Tetragonal Li2BiSbO6 from first principles

This crystal was modelled from Li2TaNbO6 (P4/m; itself made from LiTaO3 by substitution) by replacing Nb by Sb, then replacing Ta by Bi.

VASP relaxed the cell in PBE, with PBE PAW potentials (Li_sv, O, Sb, Bi_d), a 520 eV cutoff, Gaussian smearing of 0.02 eV. That geometry also served for r2SCAN+rVV10 (VASP). A copy was also relaxed with the machine-learned potential PET-OMat-S.

Computing times, on virtual CPUs of a shared server
Method | k-points | One run
PBE (VASP) | 5×5×7 | 2.4 min on 1 CPU
r2SCAN+rVV10 (VASP) | 5×5×7 | 4.5 min on 2 CPUs
PET-OMat-S | n/a | under 1 s on 1 CPU
One run is the wall time to compute the 10-atom cell from scratch, at fixed geometry with those k-points, plus any analysis of its bands, orbitals and charges, which differs between methods.

A machine-learned potential finds that this structure, once disturbed, distorts and gains at least 147 meV per atom. Spin-orbit coupling is left out of the properties listed below, though the crystal holds Bi.

The crystal is tetragonal (P4/m). Its primitive cell in fractional coordinates:
a, b, c = 5.539, 5.539, 4.059 Å; α, β, γ = 90°, 90°, 90°
Li 0.5 0 0.5
Li 0 0.5 0.5
O 0 0 0.5
O 0.6558 0.1737 0
O 0.1737 0.3442 0
O 0.5 0.5 0.5
O 0.8263 0.6558 0
O 0.3442 0.8263 0
Sb 0.5 0.5 0
Bi 0 0 0

Li has 8 O at 2.41 to 2.77 Å; Bi has 6 O at 2.03 to 2.14 Å; Sb has 6 O at 2.00 to 2.03 Å.

Property | Method and value
Band gap (eV) | PBE gives 0.00, r2SCAN+rVV10 gives 0.19
Formation energy (eV/atom) | PBE gives −1.270
Volume per atom (Å³) | PBE gives 12.45, PET-OMat-S gives 12.48
Bulk modulus (GPa) | PET-OMat-S gives 117

It has no band gap in PBE.

At 0 K, PET-OMat-S finds it unstable, with imaginary vibration at the zone centre (down to 221i cm⁻¹).